Ba3SrRh4Co4Sn8 (I4mm)

This crystal was derived from BaRhIrSn2 (P4/nmm) by replacing Ir by Co, then replacing 25% of the Ba by Sr in an ordered pattern.

r2SCAN: meta-GGA DFT (our DFT code), gave the structure
HSE06: hybrid DFT (our DFT code), relaxed for itself
PBEsol: plane-wave DFT (our DFT code), relaxed for itself
PET-OMat-S: machine-learned potential, relaxed for itself

Computing times, on virtual CPUs of a shared AMD EPYC server
Method | k-points | One run
r2SCAN (our DFT code) | 5×5×5 | 2.4 min on 2 CPUs
r2SCAN (VASP) | 5×5×5 | not given
PBEsol (our DFT code) | 5×5×5 | 2.6 min on 1 CPU
r2SCAN+rVV10 (our DFT code) | 5×5×5 | 72 s on 2 CPUs
HISS (our DFT code) | 5×5×5 | 2.2 min on 16 CPUs
HSE06 (our DFT code) | 5×5×5 | 97 s on 16 CPUs
PET-OMat-S | n/a | under 1 s on 1 CPU
One run is the wall time to compute the 20-atom cell from scratch, at fixed geometry with those k-points, plus any analysis of its bands, orbitals and charges, which differs between methods.

The properties listed below are for a state with no moment on Co. HSE06 tends to make a metal's bands too wide and its moments too large, so a GGA is often nearer to measurement. The density of states is a broadened average over interpolated bands, and can be 20% or more from the value at the Fermi level itself.

data_Ba3SrRh4Co4Sn8
_symmetry_space_group_name_H-M 'I4mm'
_symmetry_Int_Tables_number 107
_cell_length_a 6.464
_cell_length_b 6.464
_cell_length_c 21.099
_cell_angle_alpha 90
_cell_angle_beta 90
_cell_angle_gamma 90
loop_
_atom_site_label
_atom_site_fract_x
_atom_site_fract_y
_atom_site_fract_z
Rh1 0.2535 0.2535 0.2513
Sn1 0.2527 0.2527 0.4985
Sn2 0 0 0.1882
Sn3 0 0 0.6846
Sn4 0 0.5 0.3159
Sr1 0 0 0.8725
Ba1 0 0 0.3735
Ba2 0 0.5 0.1263
Co1 0 0 0.0622
Co2 0 0 0.5593
Co3 0 0.5 0.438

Method | Formation energy (eV/atom) | Volume per atom (Å³) | Density of states within 0.4 eV of E_F (states/eV per atom)
r2SCAN | −0.333 | 22.04 | 0.81
HSE06 | −0.288 | 21.73 | 0.54
PBEsol | −0.391 | 21.39 | 0.83
PET-OMat-S | −0.358 | 22.63 | n/a

It has no band gap in r2SCAN. It has none in HISS or HSE06 either.

At 0 K, PBEsol finds no imaginary vibration at the zone centre, though PET-OMat-S finds a vibration that is very soft or unstable.